Relaxed structures: MgO

In MgO, a fraction x of the Mg atoms was replaced by Ba. Every composition used one cell of 8 atoms with 4 of these sites, and the atoms and the lattice relaxed.

MgO (Fm-3m), relaxed in r2SCAN+D4 (VASP):
{"group": "Fm-3m", "cell": {"a": 4.183}, "sites": [["Mg", "4a", 0, 0, 0], ["O", "4b", 0, 0, 0.5]]}

BaMg3O4 (Pm-3m), unstable to distortion according to a learned potential, relaxed in LDA (Quantum ESPRESSO):
{"group": "Pm-3m", "cell": {"a": 4.736}, "sites": [["Ba", "1a", 0, 0, 0], ["Mg", "3c", 0, 0.5, 0.5], ["O", "1b", 0.5, 0.5, 0.5], ["O", "3d", 0, 0, 0.5]]}

BaMg3O4 (Pm-3m), unstable to distortion according to a learned potential, relaxed in r2SCAN+D4 (VASP):
{"group": "Pm-3m", "cell": {"a": 4.754}, "sites": [["Ba", "1a", 0, 0, 0], ["Mg", "3c", 0, 0.5, 0.5], ["O", "1b", 0.5, 0.5, 0.5], ["O", "3d", 0, 0, 0.5]]}

BaMgO2 (P4/mmm), relaxed in LDA (Quantum ESPRESSO):
{"group": "P4/mmm", "cell": {"a": 3.592, "c": 5.021}, "sites": [["Ba", "1a", 0, 0, 0], ["Mg", "1d", 0.5, 0.5, 0.5], ["O", "1b", 0, 0, 0.5], ["O", "1c", 0.5, 0.5, 0]]}

BaMgO2 (P4/mmm), relaxed in r2SCAN+D4 (VASP):
{"group": "P4/mmm", "cell": {"a": 3.618, "c": 5.059}, "sites": [["Ba", "1a", 0, 0, 0], ["Mg", "1d", 0.5, 0.5, 0.5], ["O", "1b", 0, 0, 0.5], ["O", "1c", 0.5, 0.5, 0]]}

Ba3MgO4 (Pm-3m), unstable to distortion according to a learned potential, relaxed in LDA (Quantum ESPRESSO):
{"group": "Pm-3m", "cell": {"a": 5.286}, "sites": [["Ba", "3d", 0, 0, 0.5], ["Mg", "1b", 0.5, 0.5, 0.5], ["O", "1a", 0, 0, 0], ["O", "3c", 0, 0.5, 0.5]]}

Ba3MgO4 (Pm-3m), unstable to distortion according to a learned potential, relaxed in r2SCAN+D4 (VASP):
{"group": "Pm-3m", "cell": {"a": 5.341}, "sites": [["Ba", "3d", 0, 0, 0.5], ["Mg", "1b", 0.5, 0.5, 0.5], ["O", "1a", 0, 0, 0], ["O", "3c", 0, 0.5, 0.5]]}

BaO (Fm-3m), relaxed in r2SCAN+D4 (VASP):
{"group": "Fm-3m", "cell": {"a": 5.529}, "sites": [["Ba", "4a", 0, 0, 0], ["O", "4b", 0, 0, 0.5]]}
